Relaxed structures: YB6

In YB6, every Y atom was replaced by La or Lu. Each began in the structure of YB6, and the atoms and the lattice relaxed within its symmetry.

YB6 (Pm-3m), relaxed in revTPSS (VASP):
{"group": "Pm-3m", "cell": {"a": 4.083}, "sites": [["B", "6f", 0.1985, 0.5, 0.5], ["Y", "1a", 0, 0, 0]]}

LaB6 (Pm-3m), relaxed in revTPSS (VASP):
{"group": "Pm-3m", "cell": {"a": 4.137}, "sites": [["B", "6f", 0.1993, 0.5, 0.5], ["La", "1a", 0, 0, 0]]}

LuB6 (Pm-3m), unstable to distortion according to a learned potential, relaxed in r2SCAN (VASP):
{"group": "Pm-3m", "cell": {"a": 4.068}, "sites": [["B", "6f", 0.1983, 0.5, 0.5], ["Lu", "1a", 0, 0, 0]]}

LuB6 (Pm-3m), unstable to distortion according to a learned potential, relaxed in LDA (GPAW):
{"group": "Pm-3m", "cell": {"a": 4.019}, "sites": [["B", "6f", 0.1985, 0.5, 0.5], ["Lu", "1a", 0, 0, 0]]}

LuB6 (Pm-3m), unstable to distortion according to a learned potential, relaxed in revTPSS (VASP):
{"group": "Pm-3m", "cell": {"a": 4.014}, "sites": [["B", "6f", 0.1976, 0.5, 0.5], ["Lu", "1a", 0, 0, 0]]}

LaB6 (Pm-3m), held on the lattice of YB6, relaxed in r2SCAN (VASP):
{"group": "Pm-3m", "cell": {"a": 4.09}, "sites": [["B", "6f", 0.1993, 0.5, 0.5], ["La", "1a", 0, 0, 0]]}

LaB6 (Pm-3m), held on the lattice of YB6, relaxed in revTPSS (VASP):
{"group": "Pm-3m", "cell": {"a": 4.083}, "sites": [["B", "6f", 0.1989, 0.5, 0.5], ["La", "1a", 0, 0, 0]]}
